Relaxed structures: ScFeAl5

In ScFeAl5, one Fe atom in 4 was replaced by Ni, Mo or Os. All runs used one cell of 28 atoms, in which the atoms and the lattice relaxed.

ScFeAl5 (P4/mmm), relaxed in OFR2 (VASP):
{"group": "P4/mmm", "cell": {"a": 4.104, "c": 6.617}, "sites": [["Al", "1c", 0.5, 0.5, 0], ["Al", "4i", 0, 0.5, 0.3065], ["Fe", "1b", 0, 0, 0.5], ["Sc", "1a", 0, 0, 0]]}

Ni substituting for Fe in ScFeAl5 (P4/mmm), 1 in 4, relaxed in r2SCAN (VASP):
{"group": "I4/mmm", "cell": {"a": 8.226, "c": 13.284}, "sites": [["Al", "8f", 0.25, 0.25, 0.25], ["Al", "16n", 0, 0.2486, 0.4035], ["Al", "16n", 0, 0.2533, 0.0976], ["Fe", "2b", 0, 0, 0.5], ["Fe", "4c", 0, 0.5, 0], ["Ni", "2a", 0, 0, 0], ["Sc", "4d", 0, 0.5, 0.25], ["Sc", "4e", 0, 0, 0.2493]]}

Ni substituting for Fe in ScFeAl5 (P4/mmm), 1 in 4, relaxed in PBEsol (VASP):
{"group": "I4/mmm", "cell": {"a": 8.196, "c": 13.297}, "sites": [["Al", "8f", 0.25, 0.25, 0.25], ["Al", "16n", 0, 0.2488, 0.4031], ["Al", "16n", 0, 0.2531, 0.098], ["Fe", "2b", 0, 0, 0.5], ["Fe", "4c", 0, 0.5, 0], ["Ni", "2a", 0, 0, 0], ["Sc", "4d", 0, 0.5, 0.25], ["Sc", "4e", 0, 0, 0.2494]]}

Ni substituting for Fe in ScFeAl5 (P4/mmm), 1 in 4, relaxed in OFR2 (VASP):
{"group": "I4/mmm", "cell": {"a": 8.201, "c": 13.256}, "sites": [["Al", "8f", 0.25, 0.25, 0.25], ["Al", "16n", 0, 0.2487, 0.4032], ["Al", "16n", 0, 0.2532, 0.0979], ["Fe", "2b", 0, 0, 0.5], ["Fe", "4c", 0, 0.5, 0], ["Ni", "2a", 0, 0, 0], ["Sc", "4d", 0, 0.5, 0.25], ["Sc", "4e", 0, 0, 0.2494]]}

Mo substituting for Fe in ScFeAl5 (P4/mmm), 1 in 4, relaxed in r2SCAN (VASP):
{"group": "I4/mmm", "cell": {"a": 8.345, "c": 13.29}, "sites": [["Al", "8f", 0.25, 0.25, 0.25], ["Al", "16n", 0, 0.2499, 0.4033], ["Al", "16n", 0, 0.2593, 0.0992], ["Fe", "2b", 0, 0, 0.5], ["Fe", "4c", 0, 0.5, 0], ["Mo", "2a", 0, 0, 0], ["Sc", "4d", 0, 0.5, 0.25], ["Sc", "4e", 0, 0, 0.2485]]}

Mo substituting for Fe in ScFeAl5 (P4/mmm), 1 in 4, relaxed in PBEsol (VASP):
{"group": "I4/mmm", "cell": {"a": 8.309, "c": 13.302}, "sites": [["Al", "8f", 0.25, 0.25, 0.25], ["Al", "16n", 0, 0.2498, 0.4029], ["Al", "16n", 0, 0.2591, 0.0996], ["Fe", "2b", 0, 0, 0.5], ["Fe", "4c", 0, 0.5, 0], ["Mo", "2a", 0, 0, 0], ["Sc", "4d", 0, 0.5, 0.25], ["Sc", "4e", 0, 0, 0.2483]]}

Mo substituting for Fe in ScFeAl5 (P4/mmm), 1 in 4, relaxed in OFR2 (VASP):
{"group": "I4/mmm", "cell": {"a": 8.316, "c": 13.257}, "sites": [["Al", "8f", 0.25, 0.25, 0.25], ["Al", "16n", 0, 0.2499, 0.4029], ["Al", "16n", 0, 0.2592, 0.0996], ["Fe", "2b", 0, 0, 0.5], ["Fe", "4c", 0, 0.5, 0], ["Mo", "2a", 0, 0, 0], ["Sc", "4d", 0, 0.5, 0.25], ["Sc", "4e", 0, 0, 0.2484]]}

Os substituting for Fe in ScFeAl5 (P4/mmm), 1 in 4, relaxed in r2SCAN (VASP):
{"group": "I4/mmm", "cell": {"a": 8.299, "c": 13.28}, "sites": [["Al", "8f", 0.25, 0.25, 0.25], ["Al", "16n", 0, 0.2497, 0.4037], ["Al", "16n", 0, 0.2569, 0.0982], ["Fe", "2b", 0, 0, 0.5], ["Fe", "4c", 0, 0.5, 0], ["Os", "2a", 0, 0, 0], ["Sc", "4d", 0, 0.5, 0.25], ["Sc", "4e", 0, 0, 0.2489]]}

Os substituting for Fe in ScFeAl5 (P4/mmm), 1 in 4, relaxed in PBEsol (VASP):
{"group": "I4/mmm", "cell": {"a": 8.263, "c": 13.309}, "sites": [["Al", "8f", 0.25, 0.25, 0.25], ["Al", "16n", 0, 0.2496, 0.4033], ["Al", "16n", 0, 0.2569, 0.0988], ["Fe", "2b", 0, 0, 0.5], ["Fe", "4c", 0, 0.5, 0], ["Os", "2a", 0, 0, 0], ["Sc", "4d", 0, 0.5, 0.25], ["Sc", "4e", 0, 0, 0.249]]}

Os substituting for Fe in ScFeAl5 (P4/mmm), 1 in 4, relaxed in OFR2 (VASP):
{"group": "I4/mmm", "cell": {"a": 8.271, "c": 13.258}, "sites": [["Al", "8f", 0.25, 0.25, 0.25], ["Al", "16n", 0, 0.2497, 0.4033], ["Al", "16n", 0, 0.2569, 0.0987], ["Fe", "2b", 0, 0, 0.5], ["Fe", "4c", 0, 0.5, 0], ["Os", "2a", 0, 0, 0], ["Sc", "4d", 0, 0.5, 0.25], ["Sc", "4e", 0, 0, 0.249]]}
